Relaxed structures: SrPd2Ge2

Films of SrPd2Ge2 with (100) faces were cut to different thicknesses. Each has the bulk's composition, and bare surfaces. Indices refer to the conventional cell of the ordered crystal (I4/mmm). The in-plane lattice was held at the bulk's, and all atoms relaxed.

The (100) surface of SrPd2Ge2 (I4/mmm), 4.4 Å film, relaxed in PBEsol (VASP):
10
Lattice="10.2399 0 0 0 4.3601 0 0 0 15.18" pbc="T T F"
Ge 1.322 2.18 6.328
Ge 8.918 2.18 6.328
Sr 5.12 2.18 6.581
Pd 2.374 0 6.767
Pd 7.866 0 6.767
Pd 2.746 2.18 8.413
Pd 7.494 2.18 8.413
Sr 0 0 8.599
Ge 3.798 0 8.852
Ge 6.442 0 8.852

The (100) surface of SrPd2Ge2 (I4/mmm), 6.5 Å film, relaxed in PBEsol (VASP):
15
Lattice="10.2399 0 0 0 4.3601 0 0 0 17.3601" pbc="T T F"
Ge 1.381 2.18 6.432
Ge 8.859 2.18 6.432
Sr 5.12 2.18 6.457
Pd 2.424 0 6.758
Pd 7.816 0 6.758
Sr 0 0 8.68
Ge 3.883 0 8.68
Ge 6.356 0 8.68
Pd 2.616 2.18 8.68
Pd 7.624 2.18 8.68
Pd 2.424 0 10.602
Pd 7.816 0 10.602
Ge 1.381 2.18 10.928
Sr 5.12 2.18 10.904
Ge 8.859 2.18 10.928

The (100) surface of SrPd2Ge2 (I4/mmm), 8.7 Å film, relaxed in PBEsol (VASP):
20
Lattice="10.2399 0 0 0 4.3601 0 0 0 19.5401" pbc="T T F"
Ge 1.398 2.18 6.367
Ge 8.842 2.18 6.367
Sr 5.12 2.18 6.531
Pd 2.468 0 6.753
Pd 7.772 0 6.753
Sr 0 0 8.564
Pd 2.594 2.18 8.619
Pd 7.646 2.18 8.619
Ge 3.834 0 8.789
Ge 6.406 0 8.789
Ge 1.286 2.18 10.751
Ge 8.954 2.18 10.751
Pd 2.526 0 10.921
Pd 7.714 0 10.921
Sr 5.12 2.18 10.976
Pd 2.652 2.18 12.787
Pd 7.587 2.18 12.787
Sr 0 0 13.01
Ge 3.722 0 13.173
Ge 6.518 0 13.173
